Crystal record: Ag2CuAlS4 (I-4)

This crystal was modelled from Ag2CuAlSe4 (I-4) by replacing Se by S.

Method
r2SCAN: meta-GGA DFT (VASP), gave the structure
PBEsol: plane-wave DFT (VASP), relaxed for itself
PET-MAD-S 1.6: machine-learned potential, relaxed for itself

Computing times, on virtual CPUs of a shared Intel Xeon server
Method | k-points | One run
r2SCAN (VASP) | 8×8×8 | not given
r2SCAN (GPAW) | 8×8×8 | 4.5 min on 8 CPUs
PBEsol (VASP) | 8×8×8 | not given
PET-MAD-S 1.6 | n/a | under 1 s on 1 CPU
PBEsol+DMFT (w2dynamics) | 6×6×6 | not given
One run is the wall time to compute the 8-atom cell from scratch, at fixed geometry with those k-points, plus any analysis of its bands, orbitals and charges, which differs between methods. DMFT's k-points and times are for primitive cells, which can have fewer atoms, and one run covers its bands and all the iterations of its loop.

The formation energy's elemental references include the S8 molecule. The density of states is a broadened average over interpolated bands, and can be 20% or more from the value at the Fermi level itself.

Structure
data_Ag2CuAlS4
_symmetry_space_group_name_H-M 'I-4'
_symmetry_Int_Tables_number 82
_cell_length_a 5.562
_cell_length_b 5.562
_cell_length_c 10.597
_cell_angle_alpha 90
_cell_angle_beta 90
_cell_angle_gamma 90
loop_
_atom_site_label
_atom_site_fract_x
_atom_site_fract_y
_atom_site_fract_z
Al1 0 0.5 0.25
Cu1 0 0 0.5
S1 0.2139 0.2503 0.3745
Ag1 0 0 0
Ag2 0.5 0 0.25

Properties
Property | Method and value
Formation energy (eV/atom) | r2SCAN gives −0.481, PBEsol gives −0.382, PET-MAD-S 1.6 gives −0.501
Volume per atom (Å³) | r2SCAN gives 20.49, PBEsol gives 19.96, PET-MAD-S 1.6 gives 20.61
Bulk modulus (GPa) | PET-MAD-S 1.6 gives 67
Density of states at E_F (states/eV per atom) | r2SCAN gives 0.80, PBEsol gives 0.75

It has no band gap in r2SCAN, and the states at the Fermi level are mainly S p, Cu d and Ag d. Dynamical mean-field theory (PBEsol+DMFT in w2dynamics; U = 9.4 eV and J = 0.98 eV on Cu d; a static U of 3 eV on S p) describes the paramagnet at 600 K. Such results depend on U and J, and some true Mott insulators stay metals. The paramagnet is a Fermi liquid. It has a mass enhancement of 1.0 and no large unscreened d moment.

Stability
At 0 K, PET-MAD-S 1.6 finds no imaginary vibration in a supercell of 64 atoms.